Relaxed structures: BiVO4

Films of BiVO4 with (001) faces were cut to different thicknesses. Each has the bulk's composition, and bare surfaces. The in-plane lattice was held at the bulk's, and all atoms relaxed.

BiVO4 (I41/a), relaxed in LDA+U (SIESTA):
{"group": "I4_1/a", "origin": 2, "cell": {"a": 5.108, "c": 11.523}, "sites": [["Bi", "4b", 0, 0.25, 0.625], ["O", "16f", 0.142, 0.0013, 0.2053], ["V", "4a", 0, 0.25, 0.125]]}

The (001) surface of BiVO4 (I41/a), 5.8 Å film, relaxed in r2SCAN (VASP):
12
Lattice="5.1292 0.0003 0 -0.0003 5.1292 0 0 0 17.7285" pbc="T T F"
O 3.287 2.702 6.581
O 1.842 4.992 6.581
V 2.564 3.847 7.536
Bi 0 1.282 7.553
O 1.215 3.005 8.423
O 3.913 4.689 8.423
O 1.215 0.441 9.305
O 3.914 2.124 9.305
V 2.565 1.282 10.192
Bi 0 3.847 10.175
O 3.287 0.137 11.147
O 1.842 2.428 11.147

The (001) surface of BiVO4 (I41/a), 5.8 Å film, relaxed in LDA+U (SIESTA):
12
Lattice="5.1085 0.0003 0 -0.0003 5.1085 0 0 0 17.7285" pbc="T T F"
O 3.285 2.69 6.605
O 1.823 4.973 6.605
Bi 0 1.277 7.513
V 2.554 3.831 7.573
O 1.223 2.962 8.444
O 3.885 4.701 8.444
O 1.223 0.408 9.285
O 3.886 2.147 9.285
V 2.554 1.277 10.155
Bi 0 3.831 10.215
O 3.285 0.135 11.124
O 1.823 2.419 11.124

The (001) surface of BiVO4 (I41/a), 8.7 Å film, relaxed in r2SCAN (VASP):
18
Lattice="5.1292 0.0003 0 -0.0003 5.1292 0 0 0 20.6209" pbc="T T F"
O 3.346 2.688 6.557
O 1.783 5.006 6.557
Bi 0 1.282 7.525
V 2.564 3.847 7.48
O 1.248 3.024 8.378
O 3.88 4.67 8.378
O 1.284 0.559 9.39
O 3.845 2.005 9.39
V 2.565 1.282 10.31
Bi 0 3.847 10.31
O 3.288 0.002 11.23
O 1.842 2.563 11.23
O 4.306 2.599 12.243
O 0.823 5.096 12.243
V 0 1.282 13.14
Bi 2.564 3.847 13.096
O 3.97 0.501 14.064
O 1.159 2.064 14.064

The (001) surface of BiVO4 (I41/a), 8.7 Å film, relaxed in LDA+U (SIESTA):
18
Lattice="5.1085 0.0003 0 -0.0003 5.1085 0 0 0 20.6209" pbc="T T F"
O 3.328 2.671 6.586
O 1.78 4.992 6.586
Bi 0 1.277 7.518
V 2.554 3.831 7.523
O 1.242 3 8.411
O 3.866 4.663 8.411
O 1.288 0.535 9.381
O 3.821 2.019 9.381
V 2.554 1.277 10.31
Bi 0 3.831 10.31
O 3.296 0.011 11.24
O 1.812 2.544 11.24
O 4.277 2.589 12.21
O 0.831 5.074 12.21
V 0 1.277 13.098
Bi 2.554 3.831 13.103
O 3.948 0.503 14.035
O 1.16 2.051 14.035

The (001) surface of BiVO4 (I41/a), 11.6 Å film, relaxed in r2SCAN (VASP):
24
Lattice="5.1292 0.0003 0 -0.0003 5.1292 0 0 0 23.513" pbc="T T F"
O 3.316 2.699 6.537
O 1.813 4.995 6.537
Bi 0 1.282 7.508
V 2.564 3.847 7.479
O 1.236 3.014 8.376
O 3.893 4.68 8.376
O 1.233 0.507 9.306
O 3.896 2.058 9.306
V 2.565 1.282 10.19
Bi 0 3.847 10.203
O 3.23 0.057 11.143
O 1.899 2.508 11.143
O 0.666 0.057 12.37
O 4.463 2.508 12.37
V 0 1.282 13.323
Bi 2.564 3.847 13.31
O 3.798 0.507 14.207
O 1.331 2.058 14.207
O 3.8 3.014 15.137
O 1.329 4.68 15.137
Bi 2.565 1.282 16.005
V 0 3.847 16.034
O 0.752 2.699 16.976
O 4.377 4.995 16.976

The (001) surface of BiVO4 (I41/a), 11.6 Å film, relaxed in LDA+U (SIESTA):
24
Lattice="5.1085 0.0003 0 -0.0003 5.1085 0 0 0 23.513" pbc="T T F"
O 3.317 2.686 6.6
O 1.791 4.977 6.6
Bi 0 1.277 7.521
V 2.554 3.831 7.552
O 1.245 2.978 8.442
O 3.863 4.685 8.442
O 1.242 0.488 9.339
O 3.867 2.067 9.339
V 2.554 1.277 10.218
Bi 0 3.831 10.285
O 3.233 0.047 11.185
O 1.875 2.507 11.185
O 0.679 0.047 12.328
O 4.43 2.507 12.328
Bi 2.554 3.831 13.228
V 0 1.277 13.295
O 3.796 0.488 14.174
O 1.313 2.066 14.174
O 3.799 2.978 15.071
O 1.309 4.685 15.071
Bi 2.554 1.277 15.992
V 0 3.831 15.961
O 0.763 2.686 16.913
O 4.345 4.977 16.913
